Crystal record: W3MoSi8 (P2/m)

The starting structure is that of WSi2 (I4/mmm), with 1/4 of the W replaced by Mo in one ordered arrangement.

PBE: plane-wave DFT (GPAW), gave the structure
PET-OMAD-S: machine-learned potential, relaxed for itself
LAK: meta-GGA DFT (VASP), at the PBE geometry

Computing times, on virtual CPUs of a shared server
Method | k-points | One run
PBE (GPAW) | 8×8×4 | 2.2 min on 8 CPUs
LAK (VASP) | 8×8×4 | not given
PET-OMAD-S | n/a | under 1 s on 1 CPU
One run is the wall time to compute the 12-atom cell from scratch, at fixed geometry with those k-points, plus any analysis of its bands, orbitals and charges, which differs between methods.

The density of states is a broadened average over interpolated bands, and can be 20% or more from the value at the Fermi level itself.

Property | Method and value
Formation energy (eV/atom) | PBE gives −0.371, PET-OMAD-S gives −0.484
Volume per atom (Å³) | PBE gives 13.69, PET-OMAD-S gives 13.35
Bulk modulus (GPa) | PET-OMAD-S gives 212
Density of states within 0.4 eV of E_F (states/eV per atom) | PBE gives 0.13, LAK gives 0.09

It has no band gap in PBE, and the states at the Fermi level are mainly W d and Mo d. Local-orbital optB88-vdW in the program SIESTA disagrees on the formation energy, giving −0.221 eV/atom.

At 0 K, PET-OMAD-S finds no imaginary vibration in a supercell of 48 atoms.

The crystal is monoclinic (P2/m). Its primitive cell in JSON:
{"lattice_angstrom": [[4.5525, 0.0, 0.0095], [0.0, 4.5661, 0.0], [-0.0468, 0.0, 7.9021]], "species": ["Si", "Si", "Si", "Si", "Si", "Si", "Si", "Si", "Mo", "W", "W", "W"], "fractional": [[0.248, 0.0, 0.5829], [0.752, 0.0, 0.4171], [0.4983, 0.5, 0.3321], [0.0022, 0.5, 0.1668], [0.7477, 0.0, 0.0822], [0.2523, 0.0, 0.9178], [0.9978, 0.5, 0.8332], [0.5017, 0.5, 0.6679], [0.5, 0.5, 0.0], [0.75, 0.0, 0.7503], [0.0, 0.5, 0.5], [0.25, 0.0, 0.2497]]}